Hexagonal PbGe3 from first principles

This crystal was built from SnGe3 (P-6m2; itself made from Ge by substitution) by replacing Sn by Pb.

How was it computed?
We optimised the atoms and lattice with plane-wave PBEsol in GPAW, keeping the symmetry. For comparison we relaxed it with the machine-learned potential MACE-MPA-0 and RPBE (VASP).

Computing times, on virtual CPUs of a shared server
Method | k-points | One run
PBEsol (GPAW) | 11×11×3 | 2.3 min on 2 CPUs
RPBE (VASP) | 11×11×3 | not given
LAK (VASP) | 11×11×3 | not given
MACE-MPA-0 | n/a | under 1 s on 1 CPU
One run is the wall time to compute the 8-atom cell from scratch, at fixed geometry with those k-points, plus any analysis of its bands, orbitals and charges, which differs between methods.

The density of states is a broadened average over interpolated bands, and can be 20% or more from the value at the Fermi level itself.

Where are the atoms?
Hexagonal, P-6m2 (No. 187), with a = 4.224 Å, c = 13.968 Å
Ge 2g (0, 0, 0.1429), 2g (0, 0, 0.3185), 2h (1/3, 2/3, 0.0896)
Pb 2i (2/3, 1/3, 0.3941)

What does the calculation predict?
Property | PBEsol | MACE-MPA-0 | RPBE
Formation energy (eV/atom) | 0.181 | 0.159 | 0.169
Volume per atom (Å³) | 26.98 | 27.77 | 29.64
Bulk modulus (GPa) | n/a | 47 | n/a
Density of states at E_F (states/eV per atom) | 0.16 | n/a | 0.18
Shear modulus (GPa) | n/a | 17 | n/a
Debye temperature from elasticity (K) | n/a | 182 | n/a
Highest phonon at Γ (cm⁻¹) | 263 | 246 | n/a

It has no band gap in PBEsol.

What is known of its stability?
At 0 K, PBEsol finds no imaginary vibration at the zone centre. In PBEsol it is unstable against its elements.